Relaxed structures: PtSn

Biaxial strain was applied to PtSn in the (0001) plane. Positive strain is tensile. The atoms and the rest of the lattice relaxed, so that the only stress is the imposed one.

PtSn (P63/mmc), relaxed in optB88-vdW (VASP):
{"group": "P6_3/mmc", "cell": {"a": 4.178, "c": 5.53}, "sites": [["Pt", "2a", 0, 0, 0], ["Sn", "2c", "1/3", "2/3", 0.25]]}

PtSn (P63/mmc), -1.2% biaxial strain in the (0001) plane, relaxed in PBEsol (our DFT code):
{"group": "P6_3/mmc", "cell": {"a": 4.075, "c": 5.483}, "sites": [["Pt", "2a", 0, 0, 0], ["Sn", "2c", "1/3", "2/3", 0.25]]}

PtSn (P63/mmc), -1.2% biaxial strain in the (0001) plane, relaxed in optB88-vdW (VASP):
{"group": "P6_3/mmc", "cell": {"a": 4.129, "c": 5.572}, "sites": [["Pt", "2a", 0, 0, 0], ["Sn", "2c", "1/3", "2/3", 0.25]]}

PtSn (P63/mmc), -1.2% biaxial strain in the (0001) plane, relaxed in PBE (CP2K):
{"group": "P6_3/mmc", "cell": {"a": 4.165, "c": 5.56}, "sites": [["Pt", "2a", 0, 0, 0], ["Sn", "2c", "1/3", "2/3", 0.25]]}

PtSn (P63/mmc), -2.4% biaxial strain in the (0001) plane, relaxed in PBEsol (our DFT code):
{"group": "P6_3/mmc", "cell": {"a": 4.025, "c": 5.532}, "sites": [["Pt", "2a", 0, 0, 0], ["Sn", "2c", "1/3", "2/3", 0.25]]}

PtSn (P63/mmc), -2.4% biaxial strain in the (0001) plane, relaxed in optB88-vdW (VASP):
{"group": "P6_3/mmc", "cell": {"a": 4.078, "c": 5.627}, "sites": [["Pt", "2a", 0, 0, 0], ["Sn", "2c", "1/3", "2/3", 0.25]]}

PtSn (P63/mmc), -2.4% biaxial strain in the (0001) plane, relaxed in PBE (CP2K):
{"group": "P6_3/mmc", "cell": {"a": 4.115, "c": 5.608}, "sites": [["Pt", "2a", 0, 0, 0], ["Sn", "2c", "1/3", "2/3", 0.25]]}

PtSn (P63/mmc), -3.6% biaxial strain in the (0001) plane, relaxed in PBEsol (our DFT code):
{"group": "P6_3/mmc", "cell": {"a": 3.976, "c": 5.604}, "sites": [["Pt", "2a", 0, 0, 0], ["Sn", "2c", "1/3", "2/3", 0.25]]}

PtSn (P63/mmc), -3.6% biaxial strain in the (0001) plane, relaxed in optB88-vdW (VASP):
{"group": "P6_3/mmc", "cell": {"a": 4.028, "c": 5.717}, "sites": [["Pt", "2a", 0, 0, 0], ["Sn", "2c", "1/3", "2/3", 0.25]]}

PtSn (P63/mmc), -3.6% biaxial strain in the (0001) plane, relaxed in r2SCAN (our DFT code):
{"group": "P6_3/mmc", "cell": {"a": 3.989, "c": 5.635}, "sites": [["Pt", "2a", 0, 0, 0], ["Sn", "2c", "1/3", "2/3", 0.25]]}

PtSn (P63/mmc), -3.6% biaxial strain in the (0001) plane, relaxed in PBE (CP2K):
{"group": "P6_3/mmc", "cell": {"a": 4.064, "c": 5.674}, "sites": [["Pt", "2a", 0, 0, 0], ["Sn", "2c", "1/3", "2/3", 0.25]]}

PtSn (P63/mmc), -3.6% biaxial strain in the (0001) plane, other dimensions held, relaxed in PBEsol (our DFT code):
{"group": "P6_3/mmc", "cell": {"a": 3.976, "c": 5.442}, "sites": [["Pt", "2a", 0, 0, 0], ["Sn", "2c", "1/3", "2/3", 0.25]]}

PtSn (P63/mmc), -3.6% biaxial strain in the (0001) plane, other dimensions held, relaxed in optB88-vdW (VASP):
{"group": "P6_3/mmc", "cell": {"a": 4.028, "c": 5.529}, "sites": [["Pt", "2a", 0, 0, 0], ["Sn", "2c", "1/3", "2/3", 0.25]]}

PtSn (P63/mmc), -3.6% biaxial strain in the (0001) plane, other dimensions held, relaxed in PBE (CP2K):
{"group": "P6_3/mmc", "cell": {"a": 4.064, "c": 5.52}, "sites": [["Pt", "2a", 0, 0, 0], ["Sn", "2c", "1/3", "2/3", 0.25]]}
